CdIn2SeS3 (P1)

This crystal was derived from CdIn2Se4 (I-4) by replacing 75% of the Se by S in an ordered pattern.

VASP relaxed the cell in r2SCAN, with PBE PAW potentials (S, Se, Cd, In_d), a 450 eV cutoff, Gaussian smearing of 0.02 eV. That geometry also served for the hybrid HSE06 (VASP). A copy was also relaxed with PBEsol (VASP).

Computing times, on virtual CPUs of a shared Intel Xeon server
Method | k-points | One run
r2SCAN (VASP) | 6×6×6 | not given
r2SCAN (GPAW) | 6×6×6 | 7.9 min on 8 CPUs
PBEsol (VASP) | 6×6×6 | not given
rSCAN (VASP) | 6×6×6 | not given
HSE06 (VASP) | 3×3×3 | not given
One run is the wall time to compute the 7-atom cell from scratch, at fixed geometry with those k-points, plus any analysis of its bands, orbitals and charges, which differs between methods.

The formation energy's elemental references include the S8 molecule.

The crystal is triclinic (P1). Its primitive cell in fractional coordinates:
a, b, c = 6.975, 6.994, 6.917 Å; α, β, γ = 130.68°, 130.99°, 72.13°
S 0.1147 0.6058 0.9797
S 0.8668 0.8814 0.4814
S 0.3938 0.38 0.5072
Se 0.6284 0.1374 0.0454
Cd 0.0038 0.9989 0.9974
In 0.4977 0.5023 0.9979
In 0.2447 0.7442 0.4909

Cd has 3 S at 2.55 to 2.56 and 1 Se at 2.66 Å; In has 3 S at 2.48 to 2.49 and 1 Se at 2.59 to 2.60 Å.

At 0 K, the machine-learned potential MACE-MPA-0+D3(BJ) finds no imaginary vibration in a supercell of 56 atoms.

Property | r2SCAN | HSE06 | PBEsol
Band gap (eV) | 1.81 | 2.33 | 1.24
Formation energy (eV/atom) | −0.762 | n/a | −0.574
Volume per atom (Å³) | 26.98 | n/a | 25.97
Harmonic-mean electron mass (m_e) | 0.198 | n/a | 0.155
Harmonic-mean hole mass (m_e) | 0.47 | n/a | 0.35

In r2SCAN the gap is direct; the valence edge is mainly S p and Se p.